Crystal record: Pt2Bi3P (P21)

Pt2Bi3P was modelled from PtP2 (Pa-3) by replacing 75% of the P by Bi in an ordered pattern.

Method
The geometry is from PBEsol (Quantum ESPRESSO, 80 Ry cutoff) under symmetry constraints. Values from the machine-learned potential PET-OMat-S follow a separate relaxation.

Computing times, on virtual CPUs of a shared server
Method | k-points | One run
PBEsol (Quantum ESPRESSO) | 5×5×5 | 5.6 min on 16 CPUs
HSE06 (VASP) | 3×3×3 | not given
PET-OMat-S | n/a | under 1 s on 1 CPU
One run is the wall time to compute the 12-atom cell from scratch, at fixed geometry with those k-points, plus any analysis of its bands, orbitals and charges, which differs between methods.

The density of states is a broadened average over interpolated bands, and can be 20% or more from the value at the Fermi level itself. The formation energy's elemental references include orthorhombic P.

Structure
The crystal is monoclinic (P21). Its primitive cell in extended XYZ format, in Å:
12
Lattice="6.513 -0.2244 0 -0.2224 6.4866 0 0 0 6.4686" pbc="T T T"
Bi 2.25 2.283 2.38
Bi 0.784 4.092 5.614
Bi 5.761 0.621 4.037
Bi 3.787 5.529 0.803
Bi 3.994 3.979 4.042
Bi 5.553 2.171 0.807
P 0.608 5.732 2.436
P 2.426 0.642 5.67
Pt 0.27 0.012 0.162
Pt 2.764 6.363 3.397
Pt 3.085 2.849 6.349
Pt -0.051 3.526 3.115

Properties
Property | PBEsol | PET-OMat-S
Formation energy (eV/atom) | −0.236 | −0.208
Volume per atom (Å³) | 22.75 | 23.80
Bulk modulus (GPa) | n/a | 89
Density of states within 0.4 eV of E_F (states/eV per atom) | 0.35 | n/a

It has no band gap in PBEsol, and the states at the Fermi level are mainly Bi p and Pt d.

Stability
At 0 K, PET-OMat-S finds no imaginary vibration at the zone centre. Its PBEsol energy of mixing from PtP2 and PtBi2 in the Pa-3 structure is +133 meV/atom.